Sn2N2S (P63/mmc)

This crystal was derived from Hf2N2S (P63/mmc; itself made from Zr2N2S by substitution) by replacing Hf by Sn.

Method
Structure relaxed by PBEsol in the program VASP. Relaxed separately: the machine-learned potential PET-OMAD-S.

Computing times, on virtual CPUs of a shared server
Method | k-points | One run
PBEsol (VASP) | 8×8×2 | 2.2 min on 1 CPU
r2SCAN (VASP) | 8×8×2 | 3 min on 2 CPUs
PET-OMAD-S | n/a | under 1 s on 1 CPU
One run is the wall time to compute the 10-atom cell from scratch, at fixed geometry with those k-points, plus any analysis of its bands, orbitals and charges, which differs between methods.

A machine-learned potential finds that this structure, once disturbed, distorts and gains at least 38 meV per atom. The formation energy's elemental references include the S8 molecule.

Structure
data_Sn2N2S
_symmetry_space_group_name_H-M 'P63/mmc'
_symmetry_Int_Tables_number 194
_cell_length_a 3.559
_cell_length_b 3.559
_cell_length_c 13.592
_cell_angle_alpha 90
_cell_angle_beta 90
_cell_angle_gamma 120
loop_
_atom_site_label
_atom_site_fract_x
_atom_site_fract_y
_atom_site_fract_z
N1 0.3333 0.6667 0.0664
S1 0 0 0.25
Sn1 0.6667 0.3333 0.1066

Sn has 4 N at 2.13 to 2.35 and 3 S at 2.83 Å.

Properties
Method | Formation energy (eV/atom) | Volume per atom (Å³) | Highest TO phonon at Γ (cm⁻¹)
PBEsol | 0.097 | 14.91 | 569
PET-OMAD-S | 0.108 | 14.87 | 568

It has no band gap in PBEsol.

Stability
At 0 K, PBEsol finds it unstable against strain. In PBEsol it is unstable against its elements.